Trigonal Ti3Se2Te4 from first principles

The starting structure is that of Ti3S4Se2 (P3m1), with S replaced by Te.

How was it computed?
We optimised the atoms and lattice with plane-wave PBE+D3(BJ) in VASP, keeping the symmetry.

Computing times, on virtual CPUs of a shared server
Method | k-points | One run
PBE+D3(BJ) (VASP) | 10×10×2 | 3 min on 2 CPUs
r2SCAN+rVV10 (VASP) | 10×10×2 | 21 min on 1 CPU
One run is the wall time to compute the 9-atom cell from scratch, at fixed geometry with those k-points, plus any analysis of its bands, orbitals and charges, which differs between methods.

The density of states is a broadened average over interpolated bands, and can be 20% or more from the value at the Fermi level itself. The k-mesh alone can make changes of about 3% in the density of states, so its trend here is hardly resolved.

Where are the atoms?
The crystal is trigonal (P3m1). Its primitive cell in JSON:
{"lattice_angstrom": [[1.8111, 3.1369, 0.0], [1.8111, -3.1369, 0.0], [0.0, 0.0, -18.7469]], "species": ["Ti", "Ti", "Ti", "Se", "Se", "Te", "Te", "Te", "Te"], "fractional": [[0.6667, 0.3333, 0.012], [0.6667, 0.3333, 0.6626], [0.6667, 0.3333, 0.3392], [0.3333, 0.6667, 0.4158], [0.3333, 0.6667, 0.0886], [0.0, 0.0, 0.9152], [0.0, 0.0, 0.5681], [0.0, 0.0, 0.2421], [0.3333, 0.6667, 0.7565]]}

What does the calculation predict?
Property | PBE+D3(BJ)
Formation energy (eV/atom) | −0.840
Volume per atom (Å³) | 23.67
Density of states at E_F (states/eV per atom) | 0.44

It has no band gap in PBE+D3(BJ), and the states at the Fermi level are mainly Ti d.